Relaxed structures: MgSnO3

The crystal structure of MgSnO3 at 5 GPa was changed from R32 to R3c or R-3. The composition was held, and the atoms and the lattice relaxed at 5 GPa within each structure's symmetry.

MgSnO3 (R32), at 5 GPa, relaxed in r2SCAN (our DFT code):
{"group": "R32", "cell": {"a": 5.195, "c": 14.033}, "sites": [["Mg", "6c", 0, 0, 0.1065], ["O", "9d", 0, 0.3034, 0], ["O", "9e", 0, 0.7024, 0.5], ["Sn", "6c", 0, 0, 0.3976]]}

MgSnO3 (R32), at 5 GPa, relaxed in r2SCAN+D3(BJ)-ATM+SOC (our DFT code):
{"group": "R32", "cell": {"a": 5.184, "c": 14.0}, "sites": [["Mg", "6c", 0, 0, 0.1065], ["O", "9d", 0, 0.303, 0], ["O", "9e", 0, 0.7021, 0.5], ["Sn", "6c", 0, 0, 0.3976]]}

MgSnO3 (R32), at 5 GPa, relaxed in PBE+D3(BJ) (CP2K):
{"group": "R32", "cell": {"a": 5.264, "c": 14.12}, "sites": [["Mg", "6c", 0, 0, 0.1086], ["O", "9d", 0, 0.3003, 0], ["O", "9e", 0, 0.7016, 0.5], ["Sn", "6c", 0, 0, 0.3965]]}

MgSnO3 (R3c), at 5 GPa, relaxed in r2SCAN (our DFT code):
{"group": "R3c", "cell": {"a": 5.195, "c": 13.894}, "sites": [["Mg", "6a", 0, 0, 0.2937], ["O", "18b", 0.0341, 0.3644, 0.5673], ["Sn", "6a", 0, 0, 0.003]]}

MgSnO3 (R3c), at 5 GPa, relaxed in PBEsol (our DFT code):
{"group": "R3c", "cell": {"a": 5.21, "c": 13.88}, "sites": [["Mg", "6a", 0, 0, 0.2063], ["O", "18b", 0.0015, 0.3006, 0.0996], ["Sn", "6a", 0, 0, 0.4962]]}

MgSnO3 (R3c), at 5 GPa, relaxed in r2SCAN+D3(BJ)-ATM+SOC (our DFT code):
{"group": "R3c", "cell": {"a": 5.185, "c": 13.861}, "sites": [["Mg", "6a", 0, 0, 0.2062], ["O", "18b", 0.0024, 0.302, 0.0994], ["Sn", "6a", 0, 0, 0.4969]]}

MgSnO3 (R3c), at 5 GPa, relaxed in PBE+D3(BJ) (CP2K):
{"group": "R3c", "cell": {"a": 5.266, "c": 13.972}, "sites": [["Mg", "6a", 0, 0, 0.2931], ["O", "18b", 0.0008, 0.2998, 0.8999], ["Sn", "6a", 0, 0, 0.0058]]}

MgSnO3 (R-3), at 5 GPa, relaxed in r2SCAN (our DFT code):
{"group": "R-3", "cell": {"a": 5.223, "c": 13.914}, "sites": [["Mg", "6c", 0, 0, 0.3563], ["O", "18f", 0.0038, 0.7016, 0.7507], ["Sn", "6c", 0, 0, 0.1468]]}

MgSnO3 (R-3), at 5 GPa, relaxed in PBEsol (our DFT code):
{"group": "R-3", "cell": {"a": 5.234, "c": 13.904}, "sites": [["Mg", "6c", 0, 0, 0.3567], ["O", "18f", 0.0036, 0.3014, 0.7504], ["Sn", "6c", 0, 0, 0.1464]]}

MgSnO3 (R-3), at 5 GPa, relaxed in r2SCAN+D3(BJ)-ATM+SOC (our DFT code):
{"group": "R-3", "cell": {"a": 5.213, "c": 13.873}, "sites": [["Mg", "6c", 0, 0, 0.3563], ["O", "18f", 0.0035, 0.302, 0.7506], ["Sn", "6c", 0, 0, 0.1467]]}

MgSnO3 (R-3), at 5 GPa, relaxed in PBE+D3(BJ) (CP2K):
{"group": "R-3", "cell": {"a": 5.291, "c": 13.981}, "sites": [["Mg", "6c", 0, 0, 0.3578], ["O", "18f", 0.0039, 0.7029, 0.75], ["Sn", "6c", 0, 0, 0.1447]]}
